Relaxed structures: TiWAl4

Films of TiWAl4 with (010) faces were cut to different thicknesses. Each has the bulk's composition, and bare surfaces. Indices refer to the conventional cell of the ordered crystal (Amm2). The in-plane lattice was held at the bulk's, and all atoms relaxed.

The (010) surface of TiWAl4 (Amm2), 3.9 Å film, relaxed in PBE:
12
Lattice="11.9592 0 0 0 4.0494 0 0 0 14.9263" pbc="T T F"
Al 1.95 2.025 6.376
Al 6.064 2.025 6.433
Al 0.012 0 6.532
Ti 3.873 0 6.473
Al 9.939 2.025 6.532
W 8.06 0 6.707
W 2.08 0 8.219
Al 5.992 0 8.395
Al 3.959 2.025 8.395
Ti 9.853 0 8.453
Al 0.084 2.025 8.493
Al 7.93 2.025 8.551

The (010) surface of TiWAl4 (Amm2), 5.8 Å film, relaxed in PBE:
18
Lattice="11.9592 0 0 0 4.0494 0 0 0 16.8526" pbc="T T F"
Al 6.056 2.025 6.349
Al 0.075 0 6.4
Al 9.803 2.025 6.383
Al 2.062 2.025 6.484
Ti 3.986 0 6.617
W 7.915 0 6.737
W 1.927 0 8.426
Al 5.962 0 8.426
Ti 10.04 0 8.426
Al 0.027 2.025 8.426
Al 3.96 2.025 8.426
Al 7.985 2.025 8.426
W 7.915 0 10.116
Ti 3.986 0 10.235
Al 2.062 2.025 10.368
Al 0.075 0 10.452
Al 6.056 2.025 10.504
Al 9.803 2.025 10.47

The (010) surface of TiWAl4 (Amm2), 7.7 Å film, relaxed in PBE:
24
Lattice="11.9592 0 0 0 4.0494 0 0 0 18.7789" pbc="T T F"
Al 0.058 0 6.277
Al 2.084 2.025 6.448
Al 6.067 2.025 6.4
Al 9.8 2.025 6.404
Ti 4.023 0 6.618
W 7.921 0 6.804
Al 0.011 2.025 8.277
W 1.873 0 8.423
Ti 10.044 0 8.433
Al 3.95 2.025 8.421
Al 5.965 0 8.461
Al 8.001 2.025 8.509
Ti 4.064 0 10.346
Al 11.945 0 10.318
Al 2.021 2.025 10.269
W 7.852 0 10.356
Al 9.929 2.025 10.358
Al 5.991 2.025 10.502
W 1.942 0 11.975
Ti 10.003 0 12.161
Al 8.064 2.025 12.331
Al 0.088 2.025 12.378
Al 3.82 2.025 12.375
Al 6.037 0 12.501

The (010) surface of TiWAl4 (Amm2), 9.6 Å film, relaxed in PBE:
30
Lattice="11.9592 0 0 0 4.0494 0 0 0 20.7052" pbc="T T F"
Al 0.073 0 6.32
Al 6.071 2.025 6.383
Al 9.819 2.025 6.401
Al 2.06 2.025 6.458
Ti 3.998 0 6.609
W 7.932 0 6.787
Al 0.029 2.025 8.313
Al 5.957 0 8.419
Ti 10.065 0 8.423
Al 3.921 2.025 8.418
W 1.884 0 8.457
Al 8.021 2.025 8.501
Al 0.014 0 10.353
Ti 4.052 0 10.353
W 7.82 0 10.353
Al 2.03 2.025 10.353
Al 5.982 2.025 10.353
Al 9.936 2.025 10.353
W 1.884 0 12.248
Al 8.021 2.025 12.205
Al 5.957 0 12.286
Ti 10.065 0 12.282
Al 3.921 2.025 12.287
Al 0.029 2.025 12.393
W 7.932 0 13.918
Ti 3.998 0 14.096
Al 2.06 2.025 14.248
Al 6.071 2.025 14.322
Al 9.819 2.025 14.304
Al 0.073 0 14.386
